Crystal record: Zr2Mo2Se3Te5 (P3m1)

This crystal was modelled from W2Mo2Se3Te5 (P3m1; itself made from MoTe2 by substitution) by replacing W by Zr.

Method
VASP relaxed the cell in rev-vdW-DF2, with PBE PAW potentials (Se, Zr_sv, Mo_sv, Te), a 500 eV cutoff, Gaussian smearing of 0.1 eV.

Computing times, on virtual CPUs of a shared server
Method | k-points | One run
rev-vdW-DF2 (VASP) | 12×12×1 | 3.3 min on 16 CPUs
One run is the wall time to compute the 12-atom cell from scratch, at fixed geometry with those k-points, plus any analysis of its bands, orbitals and charges, which differs between methods.

The density of states is a broadened average over interpolated bands, and can be 20% or more from the value at the Fermi level itself.

Properties
Property | rev-vdW-DF2
Formation energy (eV/atom) | −0.630
Volume per atom (Å³) | 25.59
Density of states within 0.4 eV of E_F (states/eV per atom) | 0.45

It has no band gap in rev-vdW-DF2, and the states at the Fermi level are mainly Zr d and Te p.

Structure
The crystal is trigonal (P3m1). Its primitive cell in POSCAR format:
Zr2Mo2Se3Te5
1.0
3.6076 0 0
-1.8038 3.1243 0
0 0 27.2493
Se Mo Te Zr
3 2 5 2
Direct
0.6667 0.3333 0.058
0.6667 0.3333 0.1836
0.3333 0.6667 0.9468
0.6667 0.3333 0.3656
0.6667 0.3333 0.8899
0.3333 0.6667 0.3
0.3333 0.6667 0.4311
0.3333 0.6667 0.8235
0.6667 0.3333 0.5539
0.6667 0.3333 0.7001
0.3333 0.6667 0.1206
0.3333 0.6667 0.6269